Ti4Pt4AlInSb2 (I-4)

This crystal was derived from Ti2Pt2InSb (I-42d) by replacing 50% of the In by Al in an ordered pattern.

VASP relaxed the cell in HSE06, with PBE PAW potentials (Al, Ti_sv, In_d, Sb_GW, Pt), a 450 eV cutoff, Gaussian smearing of 0.02 eV, 25% exact exchange screened at 0.2 1/Å, and energies, forces and stresses corrected to twice the k-points along each axis by r2SCAN's change. A copy was also relaxed with r2SCAN (VASP) and the machine-learned potential PET-OMat-S+D3(BJ).

Computing times, on virtual CPUs of a shared Intel Xeon server
Method | k-points | One run
HSE06 (VASP) | 2×2×2 | 6.1 min on 16 CPUs
r2SCAN (VASP) | 6×6×6 | 3.6 min on 8 CPUs
revTPSS (VASP) | 6×6×6 | 5 min on 4 CPUs
MS0 (VASP) | 6×6×6 | 3.5 min on 12 CPUs
PET-OMat-S+D3(BJ) | n/a | under 1 s on 1 CPU
One run is the wall time to compute the 12-atom cell from scratch, at fixed geometry with those k-points, plus any analysis of its bands, orbitals and charges, which differs between methods. Semilocal runs correct the energies, forces and stresses of HSE06 (VASP) for a coarse k-mesh, and a single run's time leaves them out.

Spin-orbit coupling is left out of the properties listed below, though the crystal holds Pt and Sb. Optical values are for the mean permittivity over polarisations, from direct transitions, broadened by 0.1 eV or more, and lack excitons, local fields and phonons. They have a k-mesh of their own (8×8×8), which can leave them a few per cent off. For HSE06 they come from its own bands, often on a coarser mesh. The onset of absorption is not the band gap. In tests on known crystals, it was typically 23% too low in PBEsol and 8% too low in r2SCAN, but 9% too high with the hybrid HSE06. The HSE06 k-mesh is coarse, which can put its gap about 0.1 eV off.

The crystal is tetragonal (I-4). Its primitive cell in fractional coordinates:
a, b, c = 7.504, 7.504, 7.504 Å; α, β, γ = 132.02°, 132.02°, 70.2°
Ti 0.993 0.493 0.5
Ti 0.507 0.007 0.5
Ti 0.7548 0.7548 0
Ti 0.2452 0.2452 0
Al 0.75 0.25 0.5
In 0 0 0
Sb 0.25 0.75 0.5
Sb 0.5 0.5 0
Pt 0.6238 0.6108 0.4929
Pt 0.3892 0.8821 0.0129
Pt 0.1179 0.1309 0.5071
Pt 0.8691 0.3762 0.9871

Band gap (eV): HSE06 gives 1.38, r2SCAN gives 0.92
Formation energy (eV/atom): HSE06 gives −1.009, r2SCAN gives −0.960, PET-OMat-S+D3(BJ) gives −0.789
Volume per atom (Å³): HSE06 gives 19.05, r2SCAN gives 19.32, PET-OMat-S+D3(BJ) gives 18.95
Onset of strong absorption (10 per μm), in eV: HSE06 gives 2.04, r2SCAN gives 1.55

In HSE06 the gap is direct; the valence edge is mainly Ti d; the conduction edge is mainly Ti d.

At 0 K, PET-OMat-S+D3(BJ) finds no imaginary vibration at the zone centre.